Relaxed structures: NbCo2SbS2

Films of NbCo2SbS2 with (100) faces were cut to different thicknesses. Each has the bulk's composition, and bare surfaces. Indices refer to the conventional cell of the ordered crystal (Pmn21). The in-plane lattice was held at the bulk's, and all atoms relaxed.

The (100) surface of NbCo2SbS2 (Pmn21), 3.6 Å film, relaxed in PBEsol (VASP):
12
Lattice="9.298 0 0 0 5.6581 0 0 0 14.8125" pbc="T T F"
S 4.585 4.665 5.948
S 0.259 4.64 6.098
Sb 6.293 0.873 6.537
Co 5.346 3.061 7.161
Nb 1.624 0.721 7.318
Co 0.95 2.926 7.282
Co 8.348 0.097 7.531
Nb 7.674 3.55 7.494
Co 3.952 0.232 7.651
Sb 3.005 3.702 8.275
S 9.039 1.811 8.715
S 4.713 1.836 8.864

The (100) surface of NbCo2SbS2 (Pmn21), 5.4 Å film, relaxed in PBEsol (VASP):
18
Lattice="9.298 0 0 0 5.6581 0 0 0 16.6249" pbc="T T F"
S 0.272 5.372 6.022
S 5.625 4.18 6.343
Sb 6.88 0.713 6.638
Nb 1.656 1.365 7.037
Co 0.538 3.593 7.108
Co 5.101 2.313 7.171
Co 8.874 0.03 8.312
S 3.808 1.047 8.312
S 8.887 2.141 8.312
Nb 7.058 3.708 8.312
Sb 2.675 3.826 8.312
Co 4.815 4.835 8.312
Co 5.101 2.313 9.454
Co 0.538 3.593 9.517
Nb 1.656 1.365 9.588
Sb 6.88 0.713 9.987
S 5.625 4.18 10.282
S 0.272 5.372 10.603

The (100) surface of NbCo2SbS2 (Pmn21), 7.2 Å film, relaxed in PBEsol (VASP):
24
Lattice="9.298 0 0 0 5.6581 0 0 0 18.4374" pbc="T T F"
S 8.586 4.456 6.016
S 3.934 4.427 6.403
S 1.338 1.59 6.504
Sb 6.912 2.377 6.499
Nb 1.611 4.862 6.718
Co 8.715 0.72 6.96
Co 9.123 3.074 7.676
Co 5.035 3.26 7.836
Co 3.624 5.211 8.401
S 4.007 1.599 8.768
Nb 1.56 1.114 8.918
Sb 7.708 1.084 9.139
Sb 1.59 3.913 9.299
Nb 7.738 3.943 9.519
S 5.291 4.428 9.67
Co 5.674 2.381 10.036
Co 4.263 0.431 10.602
Co 0.175 0.245 10.761
Co 0.583 3.549 11.478
Nb 7.687 2.033 11.719
S 7.96 4.419 11.934
Sb 2.386 5.206 11.938
S 5.364 1.598 12.034
S 0.712 1.627 12.421
